Relaxed structures: CoNi7

In CoNi7, every Ni atom was replaced by Mn, Cu or Pd. Each began in the structure of CoNi7, and the atoms and the lattice relaxed within its symmetry.

CoNi7 (Fm-3m), spin-polarized, relaxed in TM (VASP):
{"group": "Fm-3m", "cell": {"a": 6.945}, "sites": [["Co", "4a", 0, 0, 0], ["Ni", "4b", 0, 0, 0.5], ["Ni", "24d", 0, 0.25, 0.25]]}

CoNi7 (Fm-3m), spin-polarized, relaxed in HSE12 (our DFT code) (doubtful):
{"group": "Fm-3m", "cell": {"a": 7.143}, "sites": [["Co", "4a", 0, 0, 0], ["Ni", "4b", 0, 0, 0.5], ["Ni", "24d", 0, 0.25, 0.25]]}

CoMn7 (Fm-3m), spin-polarized, relaxed in TM (VASP) (doubtful):
{"group": "Fm-3m", "cell": {"a": 6.928}, "sites": [["Co", "4a", 0, 0, 0], ["Mn", "4b", 0, 0, 0.5], ["Mn", "24d", 0, 0.25, 0.25]]}

CoMn7 (Fm-3m), spin-polarized, relaxed in HSE06 (our DFT code) (doubtful):
{"group": "Fm-3m", "cell": {"a": 8.093}, "sites": [["Co", "4a", 0, 0, 0], ["Mn", "4b", 0, 0, 0.5], ["Mn", "24d", 0, 0.25, 0.25]]}

CoMn7 (Fm-3m), spin-polarized, relaxed in HSE12 (our DFT code) (doubtful):
{"group": "Fm-3m", "cell": {"a": 8.255}, "sites": [["Co", "4a", 0, 0, 0], ["Mn", "4b", 0, 0, 0.5], ["Mn", "24d", 0, 0.25, 0.25]]}

CoCu7 (Fm-3m), spin-polarized, not the ground state, relaxed in TM (VASP):
{"group": "Fm-3m", "cell": {"a": 7.118}, "sites": [["Co", "4a", 0, 0, 0], ["Cu", "4b", 0, 0, 0.5], ["Cu", "24d", 0, 0.25, 0.25]]}

CoCu7 (Fm-3m), spin-polarized, not the ground state, relaxed in HSE12 (our DFT code) (doubtful):
{"group": "Fm-3m", "cell": {"a": 7.298}, "sites": [["Co", "4a", 0, 0, 0], ["Cu", "4b", 0, 0, 0.5], ["Cu", "24d", 0, 0.25, 0.25]]}

CoPd7 (Fm-3m), spin-polarized, relaxed in TM (VASP):
{"group": "Fm-3m", "cell": {"a": 7.712}, "sites": [["Co", "4a", 0, 0, 0], ["Pd", "4b", 0, 0, 0.5], ["Pd", "24d", 0, 0.25, 0.25]]}

CoMn7 (Fm-3m), held on the lattice of CoNi7, spin-polarized, relaxed in PBEsol (our DFT code):
{"group": "Fm-3m", "cell": {"a": 6.927}, "sites": [["Co", "4a", 0, 0, 0], ["Mn", "4b", 0, 0, 0.5], ["Mn", "24d", 0, 0.25, 0.25]]}

CoMn7 (Fm-3m), held on the lattice of CoNi7, spin-polarized, relaxed in r2SCAN (our DFT code) (doubtful):
{"group": "Fm-3m", "cell": {"a": 6.97}, "sites": [["Co", "4a", 0, 0, 0], ["Mn", "4b", 0, 0, 0.5], ["Mn", "24d", 0, 0.25, 0.25]]}

CoMn7 (Fm-3m), held on the lattice of CoNi7, spin-polarized, relaxed in TM (VASP) (doubtful):
{"group": "Fm-3m", "cell": {"a": 6.945}, "sites": [["Co", "4a", 0, 0, 0], ["Mn", "4b", 0, 0, 0.5], ["Mn", "24d", 0, 0.25, 0.25]]}

CoMn7 (Fm-3m), held on the lattice of CoNi7, spin-polarized, relaxed in HSE06 (our DFT code) (doubtful):
{"group": "Fm-3m", "cell": {"a": 7.051}, "sites": [["Co", "4a", 0, 0, 0], ["Mn", "4b", 0, 0, 0.5], ["Mn", "24d", 0, 0.25, 0.25]]}

CoMn7 (Fm-3m), held on the lattice of CoNi7, spin-polarized, relaxed in HSE12 (our DFT code) (doubtful):
{"group": "Fm-3m", "cell": {"a": 7.121}, "sites": [["Co", "4a", 0, 0, 0], ["Mn", "4b", 0, 0, 0.5], ["Mn", "24d", 0, 0.25, 0.25]]}
